Relaxed structures: YCu5

In YCu5, every Cu atom was replaced by Li or Pt. Each began in the structure of YCu5, and the atoms and the lattice relaxed within its symmetry.

YCu5 (P6/mmm), relaxed in AM05 (VASP):
{"group": "P6/mmm", "cell": {"a": 4.971, "c": 4.019}, "sites": [["Cu", "2c", "1/3", "2/3", 0], ["Cu", "3g", 0, 0.5, 0.5], ["Y", "1a", 0, 0, 0]]}

YLi5 (P6/mmm), unstable to distortion according to a learned potential, relaxed in PBEsol (our DFT code):
{"group": "P6/mmm", "cell": {"a": 5.757, "c": 4.488}, "sites": [["Li", "2c", "1/3", "2/3", 0], ["Li", "3g", 0, 0.5, 0.5], ["Y", "1a", 0, 0, 0]]}

YLi5 (P6/mmm), unstable to distortion according to a learned potential, relaxed in AM05 (VASP):
{"group": "P6/mmm", "cell": {"a": 5.784, "c": 4.49}, "sites": [["Li", "2c", "1/3", "2/3", 0], ["Li", "3g", 0, 0.5, 0.5], ["Y", "1a", 0, 0, 0]]}

YPt5 (P6/mmm), relaxed in AM05 (VASP):
{"group": "P6/mmm", "cell": {"a": 5.266, "c": 4.399}, "sites": [["Pt", "2c", "1/3", "2/3", 0], ["Pt", "3g", 0, 0.5, 0.5], ["Y", "1a", 0, 0, 0]]}

YPt5 (P6/mmm), held on the lattice of YCu5, relaxed in PBEsol (our DFT code):
{"group": "P6/mmm", "cell": {"a": 4.965, "c": 4.013}, "sites": [["Pt", "2c", "1/3", "2/3", 0], ["Pt", "3g", 0, 0.5, 0.5], ["Y", "1a", 0, 0, 0]]}

YPt5 (P6/mmm), held on the lattice of YCu5, relaxed in AM05 (VASP):
{"group": "P6/mmm", "cell": {"a": 4.971, "c": 4.019}, "sites": [["Pt", "2c", "1/3", "2/3", 0], ["Pt", "3g", 0, 0.5, 0.5], ["Y", "1a", 0, 0, 0]]}
